Computed properties of RuCoCu2Al5 (Imm2)

The starting structure is that of Al2Cu (I4/mmm), with 1/6 of the Al replaced by Co and 1/3 of the Cu replaced by Ru in one ordered arrangement.

How was it computed?
We optimised the atoms and lattice with plane-wave PBEsol in VASP, keeping the symmetry. We then ran r2SCAN (VASP) and MS-PBEl (VASP) on the result. For comparison we relaxed it with the machine-learned potential PET-OMat-S.

Computing times, on virtual CPUs of a shared Intel Xeon server
Method | k-points | One run
PBEsol (VASP) | 8×8×8 | not given
r2SCAN (VASP) | 8×8×8 | not given
MS-PBEl (VASP) | 8×8×8 | not given
PET-OMat-S | n/a | under 1 s on 1 CPU
PBEsol+DMFT (w2dynamics) | 8×8×8 | 12 min on 8 CPUs
One run is the wall time to compute the 9-atom cell from scratch, at fixed geometry with those k-points, plus any analysis of its bands, orbitals and charges, which differs between methods. DMFT's k-points and times are for primitive cells, which can have fewer atoms, and one run covers its bands and all the iterations of its loop.

MS-PBEl is a meta-GGA “made simple”, meant for molecules on metals. The density of states is a broadened average over interpolated bands, and can be 20% or more from the value at the Fermi level itself. The spins were started parallel, and another order may lie lower.

Where are the atoms?
data_RuCoCu2Al5
_symmetry_space_group_name_H-M 'Imm2'
_symmetry_Int_Tables_number 44
_cell_length_a 4.011
_cell_length_b 12.316
_cell_length_c 5.632
_cell_angle_alpha 90
_cell_angle_beta 90
_cell_angle_gamma 90
loop_
_atom_site_label
_atom_site_fract_x
_atom_site_fract_y
_atom_site_fract_z
Al1 0 0.1714 0.08
Al2 0 0.1607 0.5869
Al3 0 0.5 0.0801
Co1 0.5 0 0.0803
Cu1 0 0.3355 0.8232
Ru1 0 0 0.8594

What does the calculation predict?
Property | Method and value
Formation energy (eV/atom) | PBEsol gives −0.055, PET-OMat-S gives −0.069
Spin moment per atom (μB) | PBEsol gives 0.12, r2SCAN gives 0.21, MS-PBEl gives 0.18
Volume per atom (Å³) | PBEsol gives 15.46, PET-OMat-S gives 15.94
Bulk modulus (GPa) | PET-OMat-S gives 97
Density of states at E_F (states/eV per atom) | PBEsol gives 0.56, r2SCAN gives 0.44, MS-PBEl gives 0.46

It has no band gap in PBEsol. Dynamical mean-field theory (PBEsol+DMFT in w2dynamics; U = 7.3 eV and J = 0.88 eV on Co d; U = 4.7 eV and J = 0.62 eV on Ru d) describes the paramagnet at 600 K. Such results depend on U and J. The paramagnet is a Fermi liquid. It has a mass enhancement of 1.4 and no large unscreened d moment.

What is known of its stability?
At 0 K, PET-OMat-S finds no imaginary vibration in a supercell of 18 atoms.